Crystal record: MgZn3F8 (Immm)

MgZn3F8 was modelled from ZnF2 (P42/mnm) by replacing 25% of the Zn by Mg in an ordered pattern.

How was it computed?
Structure relaxed by PBEsol in the program VASP. Also run on that structure: the hybrid HSE06@PBE (GPAW). Relaxed separately: the machine-learned potential PET-MAD-S 1.6+D3(BJ).

Computing times, on virtual CPUs of a shared server
Method | k-points | One run
PBEsol (VASP) | 5×5×5 | not given
HSE06@PBE (GPAW) | 3×3×3 | 3.2 min on 2 CPUs
PET-MAD-S 1.6+D3(BJ) | n/a | under 1 s on 1 CPU
One run is the wall time to compute the 12-atom cell from scratch, at fixed geometry with those k-points, plus any analysis of its bands, orbitals and charges, which differs between methods.

The HSE06@PBE k-mesh misses a band edge, which was reached by a step of 0.08 eV along the PBEsol bands.

What does the calculation predict?
Band gap (eV): PBEsol gives 3.94, HSE06@PBE gives 6.61
Formation energy (eV/atom): PBEsol gives −2.616, PET-MAD-S 1.6+D3(BJ) gives −2.934
Volume per atom (Å³): PBEsol gives 11.47, PET-MAD-S 1.6+D3(BJ) gives 11.26
Bulk modulus (GPa): PET-MAD-S 1.6+D3(BJ) gives 113
Harmonic-mean electron mass (m_e): PBEsol gives 0.458

In PBEsol the gap is indirect; the valence edge is mainly F p and Zn d; the conduction edge is mainly Zn s and F s.

What is known of its stability?
At 0 K, PET-MAD-S 1.6+D3(BJ) finds no imaginary vibration at the zone centre.

Where are the atoms?
The crystal is orthorhombic, Immm (No. 71), with a = 6.238 Å, b = 6.637 Å, c = 6.650 Å. Its sites are F 8n (0.255, 0.305, 0), 4i (0, 0, 0.200), 4j (1/2, 0, 0.197); Mg 2c (0, 0, 1/2); Zn 2d (0, 1/2, 0), 4e (0.248, 0, 0). Mg has 6 F at 2.00 Å; Zn has 6 F at 2.01 to 2.05 Å.